Relaxed structures: Nb5Te4

In Nb5Te4, one Nb atom in 15 (7-fold site) was replaced by V, Sb or W. All runs used one cell of 27 atoms, in which the atoms and the lattice relaxed.

V substituting for Nb (7-fold site) in Nb5Te4 (I4/m), 1 in 15, relaxed in PBEsol:
27
Lattice="5.1373 5.1096 -5.4369 5.1357 -5.1081 -5.4369 -5.1357 5.1081 -5.4369" pbc="T T T"
Te 5.757 2.146 -12.686
Te 2.157 4.54 -12.686
Nb 5.124 5.112 -12.686
Te 2.946 0.589 -10.882
Nb 3.882 3.174 -10.94
Te 0.559 7.306 -10.88
Nb 3.18 6.363 -10.85
Nb 8.316 1.255 -9.086
Nb 1.232 1.917 -9.087
Te 5.695 2.198 -9.055
Nb 1.937 -1.233 -9.039
Te 2.265 4.463 -9.032
Nb 5.14 5.1 -9.046
Nb -1.253 8.283 -8.995
Nb 6.391 -3.177 -7.249
Te 2.956 0.676 -7.249
Te -0.603 2.923 -7.249
V 3.931 3.183 -7.249
Nb -3.203 3.847 -7.249
Nb 3.206 6.352 -7.249
Nb 1.937 -1.233 -5.459
Te 2.265 4.463 -5.467
Nb 5.14 5.1 -5.452
Te 4.531 -2.159 -5.442
Nb 1.232 1.917 -5.411
Te 2.946 0.589 -3.616
Te -0.605 2.949 -3.619

V substituting for Nb (7-fold site) in Nb5Te4 (I4/m), 1 in 15, relaxed in HSE06:
27
Lattice="5.1593 5.1279 -5.4562 5.1616 -5.1303 -5.4562 -5.1616 5.1303 -5.4562" pbc="T T T"
Te 5.788 2.172 -12.731
Te 2.19 4.543 -12.731
Nb 5.15 5.128 -12.731
Nb 3.907 3.179 -10.97
Te 2.941 0.607 -10.92
Nb 3.188 6.377 -10.882
Te 0.584 7.343 -10.913
Nb 1.955 -1.233 -9.074
Nb 8.35 1.247 -9.124
Nb 1.228 1.931 -9.117
Te 5.746 2.213 -9.093
Te 2.277 4.47 -9.063
Nb 5.157 5.114 -9.065
Nb -1.255 8.309 -9.035
Nb 6.413 -3.183 -7.275
Te 2.96 0.69 -7.275
Te -0.623 2.914 -7.275
V 3.973 3.208 -7.275
Nb -3.208 3.866 -7.275
Nb 3.197 6.377 -7.275
Te 4.538 -2.184 -5.462
Nb 1.955 -1.233 -5.475
Te 2.277 4.47 -5.487
Nb 5.157 5.114 -5.485
Nb 1.228 1.931 -5.433
Te 2.941 0.607 -3.63
Te -0.623 2.946 -3.632

Sb substituting for Nb (7-fold site) in Nb5Te4 (I4/m), 1 in 15, relaxed in PBEsol:
27
Lattice="5.1436 4.8824 -5.871 5.2832 -5.0322 -5.871 -5.2832 5.0322 -5.871" pbc="T T T"
Nb 3.211 6.139 -15.355
Te 5.756 1.687 -13.699
Te 2.119 4.145 -13.699
Nb 5.152 4.862 -13.699
Nb 3.211 6.139 -12.043
Nb 4.049 3.026 -11.902
Te 2.779 0.507 -11.649
Te 0.616 7.065 -11.572
Nb -0.012 0.016 -11.304
Te 5.899 2.033 -9.955
Te 2.276 4.405 -10.037
Nb 1.072 1.807 -9.635
Nb -1.234 8.058 -9.625
Nb 1.92 -1.289 -9.487
Te 3 0.715 -7.828
Te -0.618 3.151 -7.828
Nb -3.311 3.737 -7.828
Sb 4.36 3.706 -7.828
Nb 3.177 6.152 -7.828
Nb 1.92 -1.289 -6.169
Nb 1.071 1.807 -6.021
Te 4.6 -2.207 -5.833
Te 2.276 4.405 -5.619
Nb -0.012 0.016 -4.351
Te 2.779 0.507 -4.007
Te -0.683 2.825 -3.952
Nb 0.924 1.409 -1.957

Sb substituting for Nb (7-fold site) in Nb5Te4 (I4/m), 1 in 15, relaxed in HSE06:
27
Lattice="5.1544 4.7867 -6.3142 5.3431 -4.9849 -6.3142 -5.3431 4.9849 -6.3142" pbc="T T T"
Nb 5.132 4.793 -18.754
Nb 4.269 3.15 -16.799
Nb 3.317 5.904 -16.544
Te 5.783 1.808 -14.733
Te 2.304 4 -14.733
Nb 5.146 4.769 -14.733
Nb 3.317 5.904 -12.922
Nb 4.269 3.15 -12.667
Te 2.777 0.56 -12.597
Te 0.743 7.034 -12.403
Te 2.277 4.287 -10.79
Te 6.086 2.049 -10.749
Nb 5.132 4.793 -10.713
Nb 0.88 1.611 -10.493
Nb 1.852 -1.163 -10.241
Te 2.786 0.759 -8.419
Te -0.636 2.966 -8.419
Sb 4.366 3.491 -8.419
Nb -3.41 3.804 -8.419
Nb 3.177 5.914 -8.419
Nb 1.852 -1.163 -6.596
Te 4.569 -2.226 -6.356
Nb 0.88 1.611 -6.344
Te 2.277 4.287 -6.047
Te 2.777 0.56 -4.241
Te -0.774 2.759 -4.167
Nb 0.827 1.374 -2.105

W substituting for Nb (7-fold site) in Nb5Te4 (I4/m), 1 in 15, relaxed in PBEsol:
27
Lattice="5.1231 5.1286 -5.4427 5.1322 -5.1382 -5.4427 -5.1322 5.1382 -5.4427" pbc="T T T"
Te 5.737 2.183 -12.7
Te 2.158 4.54 -12.7
Te 2.932 0.594 -10.892
Nb 3.869 3.185 -10.919
Nb 3.171 6.367 -10.883
Te 0.575 7.319 -10.869
Nb 1.947 -1.238 -9.063
Nb 8.303 1.229 -9.074
Nb 1.246 1.951 -9.071
Te 5.708 2.181 -9.087
Te 2.199 4.512 -9.057
Nb 5.124 5.118 -9.064
Nb -1.263 8.323 -9.037
Nb 6.383 -3.194 -7.257
Nb 0.003 0.003 -7.257
Te 2.955 0.651 -7.257
Te -0.612 2.935 -7.257
W 3.947 3.246 -7.257
Nb -3.214 3.879 -7.257
Nb 3.185 6.357 -7.257
Nb 1.947 -1.238 -5.451
Te 2.199 4.512 -5.457
Nb 5.124 5.118 -5.45
Te 4.526 -2.207 -5.442
Nb 1.246 1.951 -5.443
Te 2.932 0.594 -3.622
Te -0.606 2.931 -3.629

W substituting for Nb (7-fold site) in Nb5Te4 (I4/m), 1 in 15, relaxed in HSE06:
27
Lattice="5.1388 5.1475 -5.4567 5.1477 -5.1568 -5.4567 -5.1477 5.1568 -5.4567" pbc="T T T"
Te 5.774 2.206 -12.732
Te 2.186 4.54 -12.732
Te 2.933 0.61 -10.92
Nb 3.894 3.187 -10.948
Nb 3.173 6.383 -10.904
Te 0.586 7.355 -10.899
Nb 1.963 -1.236 -9.093
Nb 8.321 1.227 -9.104
Nb 1.239 1.965 -9.104
Te 5.734 2.198 -9.109
Te 2.216 4.513 -9.079
Nb 5.141 5.136 -9.084
Nb -1.254 8.344 -9.06
Nb 6.395 -3.196 -7.276
Nb -0.002 0.005 -7.276
Te 2.942 0.666 -7.276
Te -0.63 2.931 -7.276
W 3.972 3.257 -7.276
Nb -3.224 3.905 -7.276
Nb 3.183 6.371 -7.276
Te 4.528 -2.225 -5.459
Nb 1.963 -1.236 -5.458
Te 2.216 4.513 -5.472
Nb 5.141 5.136 -5.468
Nb 1.239 1.965 -5.447
Te 2.933 0.61 -3.631
Te -0.62 2.932 -3.636
